Relaxed structures: CoAl2

One point defect at a time was put into CoAl2: Al vacancy; Al-on-Co antisite; Co interstitial. The perfect cell has 24 atoms. Its lattice was held, and the atoms relaxed.

CoAl2 (P4/mmm), relaxed in BEEF-vdW (VASP):
{"group": "P4/mmm", "cell": {"a": 4.115, "c": 2.659}, "sites": [["Al", "2e", 0, 0.5, 0.5], ["Co", "1a", 0, 0, 0]]}

CoAl2 (P4/mmm), relaxed in LDA (CP2K):
{"group": "P4/mmm", "cell": {"a": 4.025, "c": 2.605}, "sites": [["Al", "2e", 0, 0.5, 0.5], ["Co", "1a", 0, 0, 0]]}

A neutral Al vacancy in CoAl2 (P4/mmm), 24-atom cell, relaxed in r2SCAN (our DFT code):
{"group": "Immm", "cell": {"a": 8.172, "b": 8.172, "c": 10.51}, "sites": [["Al", "2a", 0, 0, 0], ["Al", "2b", 0, 0.5, 0.5], ["Al", "2d", 0, 0.5, 0], ["Al", "4i", 0, 0, 0.2653], ["Al", "4j", 0, 0.5, 0.2511], ["Al", "8k", 0.25, 0.25, 0.25], ["Al", "8n", 0.2364, 0.2433, 0.5], ["Co", "8m", 0.2412, 0.5, 0.1276], ["Co", "8m", 0.25, 0.5, 0.3764]]}

A neutral Al vacancy in CoAl2 (P4/mmm), 24-atom cell, relaxed in PBEsol (our DFT code):
{"group": "Immm", "cell": {"a": 8.151, "b": 8.151, "c": 10.519}, "sites": [["Al", "2a", 0, 0, 0], ["Al", "2b", 0, 0.5, 0.5], ["Al", "2d", 0, 0.5, 0], ["Al", "4i", 0, 0, 0.2662], ["Al", "4j", 0, 0.5, 0.2512], ["Al", "8k", 0.25, 0.25, 0.25], ["Al", "8n", 0.234, 0.2431, 0.5], ["Co", "8m", 0.2415, 0.5, 0.1273], ["Co", "8m", 0.2499, 0, 0.1236]]}

A neutral Al vacancy in CoAl2 (P4/mmm), 24-atom cell, relaxed in BEEF-vdW (VASP):
{"group": "Immm", "cell": {"a": 8.229, "b": 8.229, "c": 10.636}, "sites": [["Al", "2a", 0, 0, 0], ["Al", "2b", 0, 0.5, 0.5], ["Al", "2c", 0, 0, 0.5], ["Al", "4i", 0, 0, 0.2489], ["Al", "4j", 0, 0.5, 0.2362], ["Al", "8k", 0.25, 0.25, 0.25], ["Al", "8n", 0.2353, 0.2563, 0], ["Co", "8m", 0.2423, 0, 0.3728], ["Co", "8m", 0.2498, 0.5, 0.3764]]}

A neutral Al vacancy in CoAl2 (P4/mmm), 24-atom cell, relaxed in r2SCAN+rVV10 (our DFT code):
{"group": "Immm", "cell": {"a": 8.157, "b": 8.157, "c": 10.498}, "sites": [["Al", "2a", 0, 0, 0], ["Al", "2b", 0, 0.5, 0.5], ["Al", "2d", 0, 0.5, 0], ["Al", "4i", 0, 0, 0.2657], ["Al", "4j", 0, 0.5, 0.251], ["Al", "8k", 0.25, 0.25, 0.25], ["Al", "8n", 0.2359, 0.2433, 0.5], ["Co", "8m", 0.2413, 0.5, 0.1274], ["Co", "8m", 0.25, 0, 0.1236]]}

A neutral Al vacancy in CoAl2 (P4/mmm), 24-atom cell, relaxed in LDA (CP2K):
{"group": "Immm", "cell": {"a": 8.051, "b": 8.051, "c": 10.421}, "sites": [["Al", "2a", 0, 0, 0], ["Al", "2b", 0, 0.5, 0.5], ["Al", "2d", 0, 0.5, 0], ["Al", "4i", 0, 0, 0.2656], ["Al", "4j", 0, 0.5, 0.2512], ["Al", "8k", 0.25, 0.25, 0.25], ["Al", "8n", 0.2344, 0.2433, 0.5], ["Co", "8m", 0.2414, 0.5, 0.1273], ["Co", "8m", 0.2498, 0, 0.1235]]}

A neutral Al-on-Co antisite in CoAl2 (P4/mmm), 24-atom cell, relaxed in r2SCAN (our DFT code):
{"group": "I4/mmm", "cell": {"a": 8.172, "c": 10.51}, "sites": [["Al", "2a", 0, 0, 0], ["Al", "16n", 0, 0.2472, 0.3755], ["Al", "16n", 0, 0.2616, 0.1293], ["Co", "2b", 0, 0, 0.5], ["Co", "4c", 0, 0.5, 0], ["Co", "4d", 0, 0.5, 0.25], ["Co", "4e", 0, 0, 0.2385]]}

A neutral Al-on-Co antisite in CoAl2 (P4/mmm), 24-atom cell, relaxed in PBEsol (our DFT code):
{"group": "I4/mmm", "cell": {"a": 8.151, "c": 10.519}, "sites": [["Al", "2a", 0, 0, 0], ["Al", "16n", 0, 0.2472, 0.3755], ["Al", "16n", 0, 0.2615, 0.1293], ["Co", "2b", 0, 0, 0.5], ["Co", "4c", 0, 0.5, 0], ["Co", "4d", 0, 0.5, 0.25], ["Co", "4e", 0, 0, 0.2386]]}

A neutral Al-on-Co antisite in CoAl2 (P4/mmm), 24-atom cell, relaxed in BEEF-vdW (VASP):
{"group": "I4/mmm", "cell": {"a": 8.229, "c": 10.636}, "sites": [["Al", "2a", 0, 0, 0], ["Al", "16n", 0, 0.2473, 0.3754], ["Al", "16n", 0, 0.261, 0.1289], ["Co", "2b", 0, 0, 0.5], ["Co", "4c", 0, 0.5, 0], ["Co", "4d", 0, 0.5, 0.25], ["Co", "4e", 0, 0, 0.2388]]}

A neutral Al-on-Co antisite in CoAl2 (P4/mmm), 24-atom cell, relaxed in r2SCAN+rVV10 (our DFT code):
{"group": "I4/mmm", "cell": {"a": 8.157, "c": 10.498}, "sites": [["Al", "2a", 0, 0, 0], ["Al", "16n", 0, 0.2473, 0.3755], ["Al", "16n", 0, 0.2616, 0.1293], ["Co", "2b", 0, 0, 0.5], ["Co", "4c", 0, 0.5, 0], ["Co", "4d", 0, 0.5, 0.25], ["Co", "4e", 0, 0, 0.2386]]}

A neutral Al-on-Co antisite in CoAl2 (P4/mmm), 24-atom cell, relaxed in LDA (CP2K):
{"group": "I4/mmm", "cell": {"a": 8.051, "c": 10.421}, "sites": [["Al", "2a", 0, 0, 0], ["Al", "16n", 0, 0.2471, 0.3754], ["Al", "16n", 0, 0.2614, 0.1292], ["Co", "2b", 0, 0, 0.5], ["Co", "4c", 0, 0.5, 0], ["Co", "4d", 0, 0.5, 0.25], ["Co", "4e", 0, 0, 0.2383]]}

A neutral Co interstitial in CoAl2 (P4/mmm), 24-atom cell, relaxed in r2SCAN (our DFT code):
{"group": "I4/mmm", "cell": {"a": 8.172, "c": 10.51}, "sites": [["Al", "16n", 0, 0.24, 0.1292], ["Al", "16n", 0, 0.2575, 0.3765], ["Co", "2a", 0, 0, 0], ["Co", "8f", 0.25, 0.25, 0.25], ["Co", "8h", 0.248, 0.248, 0]]}

A neutral Co interstitial in CoAl2 (P4/mmm), 24-atom cell, relaxed in PBEsol (our DFT code):
{"group": "I4/mmm", "cell": {"a": 8.151, "c": 10.519}, "sites": [["Al", "16n", 0, 0.2425, 0.1288], ["Al", "16n", 0, 0.2568, 0.3764], ["Co", "2a", 0, 0, 0], ["Co", "8f", 0.25, 0.25, 0.25], ["Co", "8h", 0.248, 0.248, 0]]}

A neutral Co interstitial in CoAl2 (P4/mmm), 24-atom cell, relaxed in BEEF-vdW (VASP):
{"group": "I4/mmm", "cell": {"a": 8.229, "c": 10.636}, "sites": [["Al", "16n", 0, 0.243, 0.1288], ["Al", "16n", 0, 0.2572, 0.3764], ["Co", "2a", 0, 0, 0], ["Co", "8f", 0.25, 0.25, 0.25], ["Co", "8h", 0.2483, 0.2483, 0]]}

A neutral Co interstitial in CoAl2 (P4/mmm), 24-atom cell, relaxed in r2SCAN+rVV10 (our DFT code):
{"group": "I4/mmm", "cell": {"a": 8.157, "c": 10.498}, "sites": [["Al", "16n", 0, 0.2409, 0.1291], ["Al", "16n", 0, 0.2571, 0.3765], ["Co", "2a", 0, 0, 0], ["Co", "8f", 0.25, 0.25, 0.25], ["Co", "8h", 0.2479, 0.2479, 0]]}

A neutral Co interstitial in CoAl2 (P4/mmm), 24-atom cell, relaxed in LDA (CP2K):
{"group": "I4/mmm", "cell": {"a": 8.051, "c": 10.421}, "sites": [["Al", "16n", 0, 0.2426, 0.1287], ["Al", "16n", 0, 0.2566, 0.3764], ["Co", "2a", 0, 0, 0], ["Co", "8f", 0.25, 0.25, 0.25], ["Co", "8h", 0.2479, 0.2479, 0]]}
